Relaxed structures: InGa2AlO6

One point defect at a time was put into InGa2AlO6: In-on-Ga antisite (site 2 of 2); In vacancy; Li interstitial. The perfect cell has 40 atoms. Its lattice was held, and the atoms relaxed.

A neutral In-on-Ga antisite (site 2 of 2) in InGa2AlO6 (R3), 40-atom cell, relaxed in PBE (Quantum ESPRESSO):
{"group": "R3", "cell": {"a": 10.269, "c": 13.623}, "sites": [["Al", "3a", 0, 0, 0.3518], ["Al", "9b", 0.0002, 0.4991, 0.3528], ["Ga", "3a", 0, 0, 0.1417], ["Ga", "9b", 0.0008, 0.5, 0.853], ["Ga", "9b", 0.0052, 0.5027, 0.1423], ["In", "3a", 0, 0, 0.6341], ["In", "3a", 0, 0, 0.8538], ["In", "9b", 0.1675, 0.8303, 0.9709], ["O", "9b", 0.0021, 0.3243, 0.0883], ["O", "9b", 0.0028, 0.824, 0.0862], ["O", "9b", 0.0069, 0.8377, 0.7495], ["O", "9b", 0.0134, 0.197, 0.585], ["O", "9b", 0.016, 0.6995, 0.5831], ["O", "9b", 0.0195, 0.1509, 0.2521], ["O", "9b", 0.1678, 0.1541, 0.4198], ["O", "9b", 0.1734, 0.4717, 0.5896]]}

A neutral In vacancy in InGa2AlO6 (R3), 40-atom cell, spin-polarized, relaxed in PBE (Quantum ESPRESSO):
{"group": "R3", "cell": {"a": 10.269, "c": 13.623}, "sites": [["Al", "3a", 0, 0, 0.3535], ["Al", "9b", 0.008, 0.508, 0.3538], ["Ga", "3a", 0, 0, 0.142], ["Ga", "3a", 0, 0, 0.8249], ["Ga", "9b", 0.0005, 0.5009, 0.8538], ["Ga", "9b", 0.0039, 0.5041, 0.1399], ["In", "9b", 0.003, 0.5005, 0.6363], ["O", "9b", 0.0027, 0.8229, 0.0874], ["O", "9b", 0.0077, 0.8384, 0.7572], ["O", "9b", 0.0107, 0.3438, 0.7528], ["O", "9b", 0.0118, 0.699, 0.5883], ["O", "9b", 0.0171, 0.1505, 0.2531], ["O", "9b", 0.0222, 0.218, 0.5841], ["O", "9b", 0.1696, 0.1536, 0.4216], ["O", "9b", 0.1827, 0.0364, 0.9193]]}

A neutral Li interstitial in InGa2AlO6 (R3), 40-atom cell, relaxed in PBE (Quantum ESPRESSO):
{"group": "R3", "cell": {"a": 10.269, "c": 13.623}, "sites": [["Al", "3a", 0, 0, 0.3612], ["Al", "9b", 0.1662, 0.8325, 0.6854], ["Ga", "3a", 0, 0, 0.1618], ["Ga", "3a", 0, 0, 0.8303], ["Ga", "9b", 0.0006, 0.5012, 0.8523], ["Ga", "9b", 0.1664, 0.3347, 0.4755], ["In", "3a", 0, 0, 0.6202], ["In", "9b", 0.1652, 0.334, 0.9681], ["Li", "3a", 0, 0, 0.9974], ["O", "9b", 0.0001, 0.32, 0.0879], ["O", "9b", 0.0007, 0.8288, 0.087], ["O", "9b", 0.0076, 0.8435, 0.7483], ["O", "9b", 0.016, 0.6498, 0.2516], ["O", "9b", 0.0171, 0.207, 0.5851], ["O", "9b", 0.0245, 0.1542, 0.2588], ["O", "9b", 0.1698, 0.1554, 0.4243], ["O", "9b", 0.1735, 0.0318, 0.9179]]}
